Relaxed structures: LiIn

In LiIn, every In atom was replaced by Pd, Cd or Hg. Each began in the structure of LiIn, and the atoms and the lattice relaxed within its symmetry.

LiIn (Pm-3m), relaxed in PBEsol (GPAW):
{"group": "Pm-3m", "cell": {"a": 3.339}, "sites": [["In", "1b", 0.5, 0.5, 0.5], ["Li", "1a", 0, 0, 0]]}

LiCd (Pm-3m), relaxed in PBEsol (GPAW):
{"group": "Pm-3m", "cell": {"a": 3.254}, "sites": [["Cd", "1b", 0.5, 0.5, 0.5], ["Li", "1a", 0, 0, 0]]}

LiCd (Pm-3m), relaxed in r2SCAN (GPAW):
{"group": "Pm-3m", "cell": {"a": 3.29}, "sites": [["Cd", "1b", 0.5, 0.5, 0.5], ["Li", "1a", 0, 0, 0]]}

LiCd (Pm-3m), relaxed in PBE (CP2K):
{"group": "Pm-3m", "cell": {"a": 3.342}, "sites": [["Cd", "1b", 0.5, 0.5, 0.5], ["Li", "1a", 0, 0, 0]]}

LiHg (Pm-3m), relaxed in LDA (Quantum ESPRESSO):
{"group": "Pm-3m", "cell": {"a": 3.199}, "sites": [["Hg", "1b", 0.5, 0.5, 0.5], ["Li", "1a", 0, 0, 0]]}

LiHg (Pm-3m), relaxed in PBE (CP2K):
{"group": "Pm-3m", "cell": {"a": 3.359}, "sites": [["Hg", "1b", 0.5, 0.5, 0.5], ["Li", "1a", 0, 0, 0]]}

LiHg (Pm-3m), held on the lattice of LiIn, relaxed in PBEsol (GPAW):
{"group": "Pm-3m", "cell": {"a": 3.339}, "sites": [["Hg", "1b", 0.5, 0.5, 0.5], ["Li", "1a", 0, 0, 0]]}

LiHg (Pm-3m), held on the lattice of LiIn, relaxed in r2SCAN (GPAW):
{"group": "Pm-3m", "cell": {"a": 3.37}, "sites": [["Hg", "1b", 0.5, 0.5, 0.5], ["Li", "1a", 0, 0, 0]]}

LiHg (Pm-3m), held on the lattice of LiIn, relaxed in PBE (CP2K):
{"group": "Pm-3m", "cell": {"a": 3.424}, "sites": [["Hg", "1b", 0.5, 0.5, 0.5], ["Li", "1a", 0, 0, 0]]}
